Relaxed structures: Hg7S2Se2Te3

In Hg7S2Se2Te3, every Hg atom was replaced by Mg, Zn or Cd. Each began in the structure of Hg7S2Se2Te3, and the atoms and the lattice relaxed within its symmetry.

Hg7S2Se2Te3 (R3m), relaxed in r2SCAN (VASP):
{"group": "R3m", "cell": {"a": 4.448, "c": 76.293}, "sites": [["Hg", "3a", 0, 0, 0.1406], ["Hg", "3a", 0, 0, 0.2903], ["Hg", "3a", 0, 0, 0.4309], ["Hg", "3a", 0, 0, 0.5715], ["Hg", "3a", 0, 0, 0.7126], ["Hg", "3a", 0, 0, 0.8534], ["Hg", "3a", 0, 0, 0], ["S", "3a", 0, 0, 0.107], ["S", "3a", 0, 0, 0.9661], ["Se", "3a", 0, 0, 0.6777], ["Se", "3a", 0, 0, 0.8186], ["Te", "3a", 0, 0, 0.2529], ["Te", "3a", 0, 0, 0.3937], ["Te", "3a", 0, 0, 0.5347]]}

Mg7S2Se2Te3 (R3m), relaxed in PBEsol (VASP):
{"group": "R3m", "cell": {"a": 4.28, "c": 73.956}, "sites": [["Mg", "3a", 0, 0, 0.0002], ["Mg", "3a", 0, 0, 0.1477], ["Mg", "3a", 0, 0, 0.2879], ["Mg", "3a", 0, 0, 0.4281], ["Mg", "3a", 0, 0, 0.5684], ["Mg", "3a", 0, 0, 0.7086], ["Mg", "3a", 0, 0, 0.86], ["S", "3a", 0, 0, 0.0332], ["S", "3a", 0, 0, 0.893], ["Se", "3a", 0, 0, 0.1825], ["Se", "3a", 0, 0, 0.3227], ["Te", "3a", 0, 0, 0.4657], ["Te", "3a", 0, 0, 0.6059], ["Te", "3a", 0, 0, 0.7462]]}

Zn7S2Se2Te3 (R3m), relaxed in r2SCAN (VASP):
{"group": "R3m", "cell": {"a": 4.094, "c": 70.085}, "sites": [["S", "3a", 0, 0, 0.1072], ["S", "3a", 0, 0, 0.9666], ["Se", "3a", 0, 0, 0.6777], ["Se", "3a", 0, 0, 0.8183], ["Te", "3a", 0, 0, 0.2529], ["Te", "3a", 0, 0, 0.3936], ["Te", "3a", 0, 0, 0.5343], ["Zn", "3a", 0, 0, 0.1405], ["Zn", "3a", 0, 0, 0.2906], ["Zn", "3a", 0, 0, 0.4313], ["Zn", "3a", 0, 0, 0.5717], ["Zn", "3a", 0, 0, 0.7125], ["Zn", "3a", 0, 0, 0.8531], ["Zn", "3a", 0, 0, 0.9999]]}

Cd7S2Se2Te3 (R3m), relaxed in r2SCAN (VASP):
{"group": "R3m", "cell": {"a": 4.416, "c": 75.792}, "sites": [["Cd", "3a", 0, 0, 0.1406], ["Cd", "3a", 0, 0, 0.2905], ["Cd", "3a", 0, 0, 0.4312], ["Cd", "3a", 0, 0, 0.5717], ["Cd", "3a", 0, 0, 0.7125], ["Cd", "3a", 0, 0, 0.8532], ["Cd", "3a", 0, 0, 0.9999], ["S", "3a", 0, 0, 0.1069], ["S", "3a", 0, 0, 0.9662], ["Se", "3a", 0, 0, 0.6775], ["Se", "3a", 0, 0, 0.8183], ["Te", "3a", 0, 0, 0.2531], ["Te", "3a", 0, 0, 0.3938], ["Te", "3a", 0, 0, 0.5346]]}

Cd7S2Se2Te3 (R3m), held on the lattice of Hg7S2Se2Te3, relaxed in r2SCAN (VASP):
{"group": "R3m", "cell": {"a": 4.447, "c": 76.293}, "sites": [["Cd", "3a", 0, 0, 0.0001], ["Cd", "3a", 0, 0, 0.1467], ["Cd", "3a", 0, 0, 0.2875], ["Cd", "3a", 0, 0, 0.4283], ["Cd", "3a", 0, 0, 0.5689], ["Cd", "3a", 0, 0, 0.7096], ["Cd", "3a", 0, 0, 0.8594], ["S", "3a", 0, 0, 0.0337], ["S", "3a", 0, 0, 0.893], ["Se", "3a", 0, 0, 0.1817], ["Se", "3a", 0, 0, 0.3224], ["Te", "3a", 0, 0, 0.4655], ["Te", "3a", 0, 0, 0.6063], ["Te", "3a", 0, 0, 0.747]]}
